Relaxed structures: Pb2ZrNbO6

Biaxial strain was applied to Pb2ZrNbO6 in the (001) plane. Positive strain is tensile. The atoms and the rest of the lattice relaxed, so that the only stress is the imposed one.

Pb2ZrNbO6 (Fm-3m), +0.8% biaxial strain in the (001) plane, relaxed in PBEsol (VASP):
{"group": "I4/mmm", "cell": {"a": 5.832, "c": 8.142}, "sites": [["Nb", "2b", 0, 0, 0.5], ["O", "4e", 0, 0, 0.2553], ["O", "8h", 0.2445, 0.2445, 0.5], ["Pb", "4d", 0, 0.5, 0.25], ["Zr", "2a", 0, 0, 0]]}

Pb2ZrNbO6 (Fm-3m), +1.6% biaxial strain in the (001) plane, relaxed in PBEsol (VASP):
{"group": "I4/mmm", "cell": {"a": 5.878, "c": 8.104}, "sites": [["Nb", "2b", 0, 0, 0.5], ["O", "4e", 0, 0, 0.2553], ["O", "8h", 0.2443, 0.2443, 0.5], ["Pb", "4d", 0, 0.5, 0.25], ["Zr", "2a", 0, 0, 0]]}

Pb2ZrNbO6 (Fm-3m), +2.4% biaxial strain in the (001) plane, relaxed in PBEsol (VASP):
{"group": "I4/mmm", "cell": {"a": 5.924, "c": 8.069}, "sites": [["Nb", "2b", 0, 0, 0.5], ["O", "4e", 0, 0, 0.2552], ["O", "8h", 0.2442, 0.2442, 0.5], ["Pb", "4d", 0, 0.5, 0.25], ["Zr", "2a", 0, 0, 0]]}

Pb2ZrNbO6 (Fm-3m), +2.4% biaxial strain in the (001) plane, other dimensions held, relaxed in PBEsol (VASP):
{"group": "I4/mmm", "cell": {"a": 5.924, "c": 8.182}, "sites": [["Nb", "2b", 0, 0, 0.5], ["O", "4e", 0, 0, 0.2555], ["O", "8h", 0.2441, 0.2441, 0.5], ["Pb", "4d", 0, 0.5, 0.25], ["Zr", "2a", 0, 0, 0]]}
